Relaxed structures: HfGeTi2O8

Biaxial strain was applied to HfGeTi2O8 in the (001) plane. Positive strain is tensile. Indices refer to the conventional cell of the ordered crystal (Pmm2). The atoms and the rest of the lattice relaxed, so that the only stress is the imposed one.

HfGeTi2O8 (Pmm2), -1% biaxial strain in the (001) plane, relaxed in r2SCAN+rVV10 (doubtful):
{"group": "Pmm2", "cell": {"a": 3.065, "b": 3.646, "c": 11.634}, "sites": [["Ge", "1d", 0.5, 0.5, 0.2252], ["Hf", "1a", 0, 0, 0.5179], ["O", "1b", 0, 0.5, 0.0871], ["O", "1b", 0, 0.5, 0.3066], ["O", "1b", 0, 0.5, 0.5897], ["O", "1b", 0, 0.5, 0.8121], ["O", "1c", 0.5, 0, 0.17], ["O", "1c", 0.5, 0, 0.4195], ["O", "1c", 0.5, 0, 0.6692], ["O", "1c", 0.5, 0, 0.9458], ["Ti", "1a", 0, 0, 0.0302], ["Ti", "1d", 0.5, 0.5, 0.7268]]}

HfGeTi2O8 (Pmm2), -1% biaxial strain in the (001) plane, relaxed in rVV10:
{"group": "Pmm2", "cell": {"a": 3.118, "b": 3.689, "c": 11.85}, "sites": [["Ge", "1d", 0.5, 0.5, 0.2261], ["Hf", "1a", 0, 0, 0.5186], ["O", "1b", 0, 0.5, 0.0846], ["O", "1b", 0, 0.5, 0.3082], ["O", "1b", 0, 0.5, 0.5898], ["O", "1b", 0, 0.5, 0.8113], ["O", "1c", 0.5, 0, 0.1684], ["O", "1c", 0.5, 0, 0.4212], ["O", "1c", 0.5, 0, 0.6702], ["O", "1c", 0.5, 0, 0.9454], ["Ti", "1a", 0, 0, 0.0285], ["Ti", "1d", 0.5, 0.5, 0.7277]]}

HfGeTi2O8 (Pmm2), -2% biaxial strain in the (001) plane, relaxed in r2SCAN+rVV10 (doubtful):
{"group": "Pmm2", "cell": {"a": 3.034, "b": 3.609, "c": 11.871}, "sites": [["Ge", "1d", 0.5, 0.5, 0.2241], ["Hf", "1a", 0, 0, 0.5189], ["O", "1b", 0, 0.5, 0.0879], ["O", "1b", 0, 0.5, 0.3043], ["O", "1b", 0, 0.5, 0.5906], ["O", "1b", 0, 0.5, 0.8106], ["O", "1c", 0.5, 0, 0.1694], ["O", "1c", 0.5, 0, 0.4212], ["O", "1c", 0.5, 0, 0.6685], ["O", "1c", 0.5, 0, 0.9474], ["Ti", "1a", 0, 0, 0.0313], ["Ti", "1d", 0.5, 0.5, 0.726]]}

HfGeTi2O8 (Pmm2), -2% biaxial strain in the (001) plane, relaxed in rVV10:
{"group": "Pmm2", "cell": {"a": 3.086, "b": 3.652, "c": 12.079}, "sites": [["Ge", "1d", 0.5, 0.5, 0.2249], ["Hf", "1a", 0, 0, 0.5198], ["O", "1b", 0, 0.5, 0.0851], ["O", "1b", 0, 0.5, 0.3059], ["O", "1b", 0, 0.5, 0.5909], ["O", "1b", 0, 0.5, 0.8102], ["O", "1c", 0.5, 0, 0.1676], ["O", "1c", 0.5, 0, 0.4229], ["O", "1c", 0.5, 0, 0.6698], ["O", "1c", 0.5, 0, 0.9466], ["Ti", "1a", 0, 0, 0.0293], ["Ti", "1d", 0.5, 0.5, 0.7272]]}

HfGeTi2O8 (Pmm2), -3% biaxial strain in the (001) plane, relaxed in r2SCAN+rVV10 (doubtful):
{"group": "Pmm2", "cell": {"a": 3.003, "b": 3.572, "c": 12.135}, "sites": [["Ge", "1d", 0.5, 0.5, 0.2226], ["Hf", "1a", 0, 0, 0.5204], ["O", "1b", 0, 0.5, 0.0885], ["O", "1b", 0, 0.5, 0.3017], ["O", "1b", 0, 0.5, 0.5917], ["O", "1b", 0, 0.5, 0.8091], ["O", "1c", 0.5, 0, 0.1684], ["O", "1c", 0.5, 0, 0.4235], ["O", "1c", 0.5, 0, 0.668], ["O", "1c", 0.5, 0, 0.9488], ["Ti", "1a", 0, 0, 0.0321], ["Ti", "1d", 0.5, 0.5, 0.7253]]}

HfGeTi2O8 (Pmm2), -3% biaxial strain in the (001) plane, relaxed in rVV10:
{"group": "Pmm2", "cell": {"a": 3.055, "b": 3.615, "c": 12.332}, "sites": [["Ge", "1d", 0.5, 0.5, 0.2235], ["Hf", "1a", 0, 0, 0.5212], ["O", "1b", 0, 0.5, 0.0855], ["O", "1b", 0, 0.5, 0.3033], ["O", "1b", 0, 0.5, 0.5921], ["O", "1b", 0, 0.5, 0.8091], ["O", "1c", 0.5, 0, 0.1666], ["O", "1c", 0.5, 0, 0.4249], ["O", "1c", 0.5, 0, 0.6695], ["O", "1c", 0.5, 0, 0.9477], ["Ti", "1a", 0, 0, 0.0299], ["Ti", "1d", 0.5, 0.5, 0.7267]]}

HfGeTi2O8 (Pmm2), -3% biaxial strain in the (001) plane, other dimensions held, relaxed in r2SCAN+rVV10 (doubtful):
{"group": "Pmm2", "cell": {"a": 3.003, "b": 3.572, "c": 11.432}, "sites": [["Ge", "1d", 0.5, 0.5, 0.2258], ["Hf", "1a", 0, 0, 0.5161], ["O", "1b", 0, 0.5, 0.0865], ["O", "1b", 0, 0.5, 0.31], ["O", "1b", 0, 0.5, 0.592], ["O", "1b", 0, 0.5, 0.8201], ["O", "1c", 0.5, 0, 0.1684], ["O", "1c", 0.5, 0, 0.4143], ["O", "1c", 0.5, 0, 0.671], ["O", "1c", 0.5, 0, 0.9384], ["Ti", "1a", 0, 0, 0.0258], ["Ti", "1d", 0.5, 0.5, 0.7315]]}

HfGeTi2O8 (Pmm2), -3% biaxial strain in the (001) plane, other dimensions held, relaxed in rVV10:
{"group": "Pmm2", "cell": {"a": 3.055, "b": 3.615, "c": 11.648}, "sites": [["Ge", "1d", 0.5, 0.5, 0.2268], ["Hf", "1a", 0, 0, 0.5168], ["O", "1b", 0, 0.5, 0.0842], ["O", "1b", 0, 0.5, 0.3113], ["O", "1b", 0, 0.5, 0.592], ["O", "1b", 0, 0.5, 0.8189], ["O", "1c", 0.5, 0, 0.167], ["O", "1c", 0.5, 0, 0.416], ["O", "1c", 0.5, 0, 0.6718], ["O", "1c", 0.5, 0, 0.9384], ["Ti", "1a", 0, 0, 0.0245], ["Ti", "1d", 0.5, 0.5, 0.7321]]}
